Relaxed structures: GeSb2Se4

In GeSb2Se4, every Se atom was replaced by S or Te. Each began in the structure of GeSb2Se4, and the atoms and the lattice relaxed within its symmetry.

GeSb2Se4 (I-4m2), unstable to distortion according to a learned potential, relaxed in vdW-DF3-opt1 (Quantum ESPRESSO):
{"group": "I-4m2", "cell": {"a": 5.683, "c": 11.192}, "sites": [["Ge", "2a", 0, 0, 0], ["Sb", "2b", 0, 0, 0.5], ["Sb", "2d", 0, 0.5, 0.75], ["Se", "4e", 0, 0, 0.2466], ["Se", "4f", 0, 0.5, 0.0055]]}

GeSb2Se4 (I-4m2), unstable to distortion according to a learned potential, relaxed in optB88-vdW (CP2K):
{"group": "I-4m2", "cell": {"a": 5.819, "c": 11.434}, "sites": [["Ge", "2a", 0, 0, 0], ["Sb", "2b", 0, 0, 0.5], ["Sb", "2d", 0, 0.5, 0.75], ["Se", "4e", 0, 0, 0.2475], ["Se", "4f", 0, 0.5, 0.004]]}

GeSb2S4 (I-4m2), unstable to distortion according to a learned potential, relaxed in vdW-DF3-opt1 (Quantum ESPRESSO):
{"group": "I-4m2", "cell": {"a": 5.45, "c": 10.76}, "sites": [["Ge", "2a", 0, 0, 0], ["S", "4e", 0, 0, 0.2475], ["S", "4f", 0, 0.5, 0.0029], ["Sb", "2b", 0, 0, 0.5], ["Sb", "2d", 0, 0.5, 0.75]]}

GeSb2Te4 (I-4m2), unstable to distortion according to a learned potential, relaxed in AM05 (VASP):
{"group": "I-4m2", "cell": {"a": 6.025, "c": 11.913}, "sites": [["Ge", "2a", 0, 0, 0], ["Sb", "2b", 0, 0, 0.5], ["Sb", "2d", 0, 0.5, 0.75], ["Te", "4e", 0, 0, 0.2456], ["Te", "4f", 0, 0.5, 0.0046]]}

GeSb2Te4 (I-4m2), unstable to distortion according to a learned potential, relaxed in vdW-DF3-opt1 (Quantum ESPRESSO):
{"group": "I-4m2", "cell": {"a": 6.056, "c": 11.939}, "sites": [["Ge", "2a", 0, 0, 0], ["Sb", "2b", 0, 0, 0.5], ["Sb", "2d", 0, 0.5, 0.75], ["Te", "4e", 0, 0, 0.2454], ["Te", "4f", 0, 0.5, 0.0068]]}

GeSb2Te4 (I-4m2), unstable to distortion according to a learned potential, relaxed in optB88-vdW (CP2K):
{"group": "I-4m2", "cell": {"a": 6.2, "c": 12.227}, "sites": [["Ge", "2a", 0, 0, 0], ["Sb", "2b", 0, 0, 0.5], ["Sb", "2d", 0, 0.5, 0.75], ["Te", "4e", 0, 0, 0.2463], ["Te", "4f", 0, 0.5, 0.0052]]}

GeSb2S4 (I-4m2), held on the lattice of GeSb2Se4, relaxed in AM05 (VASP):
{"group": "I-4m2", "cell": {"a": 5.655, "c": 11.17}, "sites": [["Ge", "2a", 0, 0, 0], ["S", "4e", 0, 0, 0.2528], ["S", "4f", 0, 0.5, 0.5072], ["Sb", "2b", 0, 0, 0.5], ["Sb", "2d", 0, 0.5, 0.75]]}

GeSb2S4 (I-4m2), held on the lattice of GeSb2Se4, relaxed in vdW-DF3-opt1 (Quantum ESPRESSO):
{"group": "I-4m2", "cell": {"a": 5.683, "c": 11.193}, "sites": [["Ge", "2a", 0, 0, 0], ["S", "4e", 0, 0, 0.2518], ["S", "4f", 0, 0.5, 0.5052], ["Sb", "2b", 0, 0, 0.5], ["Sb", "2d", 0, 0.5, 0.75]]}

GeSb2S4 (I-4m2), held on the lattice of GeSb2Se4, relaxed in optB88-vdW (CP2K):
{"group": "I-4m2", "cell": {"a": 5.819, "c": 11.434}, "sites": [["Ge", "2a", 0, 0, 0], ["S", "4e", 0, 0, 0.2536], ["S", "4f", 0, 0.5, 0.507], ["Sb", "2b", 0, 0, 0.5], ["Sb", "2d", 0, 0.5, 0.75]]}
